Relaxed structures: Hf4Co7Ge6

The amount of Cd in Hf4Co7Ge6 was varied, by putting it in place of one Ge atom in cells of 34 and 17 atoms. In each cell the atoms and the lattice relaxed.

Hf4Co7Ge6 (Im-3m), relaxed in optB86b-vdW (VASP):
{"group": "Im-3m", "cell": {"a": 7.809}, "sites": [["Co", "2a", 0, 0, 0], ["Co", "12d", 0, 0.25, 0.5], ["Ge", "12e", 0, 0, 0.3169], ["Hf", "8c", 0.25, 0.25, 0.25]]}

Hf4Co7Ge6 (Im-3m), relaxed in HSE12s (our DFT code):
{"group": "Im-3m", "cell": {"a": 7.744}, "sites": [["Co", "2a", 0, 0, 0], ["Co", "12d", 0, 0.25, 0.5], ["Ge", "12e", 0, 0, 0.3197], ["Hf", "8c", 0.25, 0.25, 0.25]]}

Cd substituting for Ge in Hf4Co7Ge6 (Im-3m), 8.33% Cd, relaxed in r2SCAN (our DFT code):
{"group": "P4mm", "cell": {"a": 7.791, "c": 7.843}, "sites": [["Cd", "1a", 0, 0, 0.7172], ["Co", "1a", 0, 0, 0.0467], ["Co", "1b", 0.5, 0.5, 0.513], ["Co", "2c", 0, 0.5, 0.2436], ["Co", "2c", 0, 0.5, 0.7491], ["Co", "4e", 0, 0.256, 0.5006], ["Co", "4f", 0.2489, 0.5, 0.002], ["Ge", "1a", 0, 0, 0.3446], ["Ge", "1b", 0.5, 0.5, 0.1874], ["Ge", "1b", 0.5, 0.5, 0.8309], ["Ge", "4e", 0, 0.3154, 0.9922], ["Ge", "4f", 0.1809, 0.5, 0.4907], ["Hf", "4d", 0.2412, 0.2412, 0.2436], ["Hf", "4d", 0.2612, 0.2612, 0.7396]]}

Cd substituting for Ge in Hf4Co7Ge6 (Im-3m), 8.33% Cd, relaxed in PBEsol (our DFT code):
{"group": "P4mm", "cell": {"a": 7.758, "c": 7.811}, "sites": [["Cd", "1a", 0, 0, 0.7183], ["Co", "1a", 0, 0, 0.0472], ["Co", "1b", 0.5, 0.5, 0.5139], ["Co", "2c", 0, 0.5, 0.2434], ["Co", "2c", 0, 0.5, 0.7487], ["Co", "4e", 0, 0.2558, 0.5012], ["Co", "4f", 0.2488, 0.5, 0.0024], ["Ge", "1a", 0, 0, 0.3448], ["Ge", "1b", 0.5, 0.5, 0.1893], ["Ge", "1b", 0.5, 0.5, 0.8309], ["Ge", "4e", 0, 0.3144, 0.9916], ["Ge", "4f", 0.182, 0.5, 0.4901], ["Hf", "4d", 0.2411, 0.2411, 0.2433], ["Hf", "4d", 0.2613, 0.2613, 0.7393]]}

Cd substituting for Ge in Hf4Co7Ge6 (Im-3m), 8.33% Cd, relaxed in r2SCAN+SOC (our DFT code):
{"group": "P4mm", "cell": {"a": 7.789, "c": 7.84}, "sites": [["Cd", "1a", 0, 0, 0.7172], ["Co", "1a", 0, 0, 0.0467], ["Co", "1b", 0.5, 0.5, 0.513], ["Co", "2c", 0, 0.5, 0.2436], ["Co", "2c", 0, 0.5, 0.7492], ["Co", "4e", 0, 0.2559, 0.5007], ["Co", "4f", 0.2489, 0.5, 0.0019], ["Ge", "1a", 0, 0, 0.3446], ["Ge", "1b", 0.5, 0.5, 0.1875], ["Ge", "1b", 0.5, 0.5, 0.8309], ["Ge", "4e", 0, 0.3153, 0.9922], ["Ge", "4f", 0.181, 0.5, 0.4906], ["Hf", "4d", 0.2412, 0.2412, 0.2436], ["Hf", "4d", 0.2612, 0.2612, 0.7395]]}

Cd substituting for Ge in Hf4Co7Ge6 (Im-3m), 8.33% Cd, relaxed in HSE06 (our DFT code):
{"group": "P4mm", "cell": {"a": 7.775, "c": 7.83}, "sites": [["Cd", "1a", 0, 0, 0.7186], ["Co", "1a", 0, 0, 0.0482], ["Co", "1b", 0.5, 0.5, 0.5135], ["Co", "2c", 0, 0.5, 0.2428], ["Co", "2c", 0, 0.5, 0.7495], ["Co", "4e", 0, 0.2562, 0.5013], ["Co", "4f", 0.249, 0.5, 0.0023], ["Ge", "1a", 0, 0, 0.3479], ["Ge", "1b", 0.5, 0.5, 0.1877], ["Ge", "1b", 0.5, 0.5, 0.8327], ["Ge", "4e", 0, 0.3164, 0.9917], ["Ge", "4f", 0.1802, 0.5, 0.4896], ["Hf", "4d", 0.2403, 0.2403, 0.2432], ["Hf", "4d", 0.2619, 0.2619, 0.7386]]}

Cd substituting for Ge in Hf4Co7Ge6 (Im-3m), 8.33% Cd, relaxed in HSE12s (our DFT code):
{"group": "P4mm", "cell": {"a": 7.767, "c": 7.806}, "sites": [["Cd", "1a", 0, 0, 0.7201], ["Co", "1a", 0, 0, 0.0486], ["Co", "1b", 0.5, 0.5, 0.512], ["Co", "2c", 0, 0.5, 0.2419], ["Co", "2c", 0, 0.5, 0.7493], ["Co", "4e", 0, 0.256, 0.5024], ["Co", "4f", 0.2492, 0.5, 0.003], ["Ge", "1a", 0, 0, 0.3499], ["Ge", "1b", 0.5, 0.5, 0.1877], ["Ge", "1b", 0.5, 0.5, 0.8331], ["Ge", "4e", 0, 0.3173, 0.991], ["Ge", "4f", 0.1802, 0.5, 0.4886], ["Hf", "4d", 0.2399, 0.2399, 0.2426], ["Hf", "4d", 0.2632, 0.2632, 0.7391]]}

Cd substituting for Ge in Hf4Co7Ge6 (Im-3m), 16.7% Cd, relaxed in r2SCAN (our DFT code):
{"group": "I4mm", "cell": {"a": 7.804, "c": 7.917}, "sites": [["Cd", "2a", 0, 0, 0.2804], ["Co", "2a", 0, 0, 0.9493], ["Co", "4b", 0, 0.5, 0.2567], ["Co", "8d", 0, 0.2575, 0.4989], ["Ge", "2a", 0, 0, 0.6474], ["Ge", "8d", 0, 0.3152, 0.0148], ["Hf", "8c", 0.2328, 0.2328, 0.7637]]}

Cd substituting for Ge in Hf4Co7Ge6 (Im-3m), 16.7% Cd, relaxed in PBEsol (our DFT code):
{"group": "I4mm", "cell": {"a": 7.767, "c": 7.883}, "sites": [["Cd", "2a", 0, 0, 0.2795], ["Co", "2a", 0, 0, 0.949], ["Co", "4b", 0, 0.5, 0.257], ["Co", "8d", 0, 0.2572, 0.4982], ["Ge", "2a", 0, 0, 0.6476], ["Ge", "8d", 0, 0.3145, 0.0153], ["Hf", "8c", 0.233, 0.233, 0.7639]]}

Cd substituting for Ge in Hf4Co7Ge6 (Im-3m), 16.7% Cd, relaxed in optB86b-vdW (VASP):
{"group": "I4mm", "cell": {"a": 7.826, "c": 7.947}, "sites": [["Cd", "2a", 0, 0, 0.2787], ["Co", "2a", 0, 0, 0.9481], ["Co", "4b", 0, 0.5, 0.2573], ["Co", "8d", 0, 0.2573, 0.4977], ["Ge", "2a", 0, 0, 0.6475], ["Ge", "8d", 0, 0.3135, 0.0159], ["Hf", "8c", 0.2332, 0.2332, 0.7642]]}

Cd substituting for Ge in Hf4Co7Ge6 (Im-3m), 16.7% Cd, relaxed in r2SCAN+SOC (our DFT code):
{"group": "I4mm", "cell": {"a": 7.801, "c": 7.915}, "sites": [["Cd", "2a", 0, 0, 0.2803], ["Co", "2a", 0, 0, 0.9491], ["Co", "4b", 0, 0.5, 0.2567], ["Co", "8d", 0, 0.2575, 0.4988], ["Ge", "2a", 0, 0, 0.6474], ["Ge", "8d", 0, 0.3151, 0.0148], ["Hf", "8c", 0.2327, 0.2327, 0.7638]]}

Cd substituting for Ge in Hf4Co7Ge6 (Im-3m), 16.7% Cd, relaxed in HSE06 (our DFT code):
{"group": "I4mm", "cell": {"a": 7.789, "c": 7.912}, "sites": [["Cd", "2a", 0, 0, 0.2789], ["Co", "2a", 0, 0, 0.9479], ["Co", "4b", 0, 0.5, 0.2573], ["Co", "8d", 0, 0.2584, 0.4987], ["Ge", "2a", 0, 0, 0.6433], ["Ge", "8d", 0, 0.3157, 0.0158], ["Hf", "8c", 0.2315, 0.2315, 0.7643]]}

Cd substituting for Ge in Hf4Co7Ge6 (Im-3m), 16.7% Cd, relaxed in HSE12s (our DFT code):
{"group": "I4mm", "cell": {"a": 7.782, "c": 7.941}, "sites": [["Cd", "2a", 0, 0, 0.2725], ["Co", "2a", 0, 0, 0.9444], ["Co", "4b", 0, 0.5, 0.2606], ["Co", "8d", 0, 0.2575, 0.4934], ["Ge", "2a", 0, 0, 0.6389], ["Ge", "8d", 0, 0.3142, 0.0195], ["Hf", "8c", 0.2305, 0.2305, 0.7678]]}
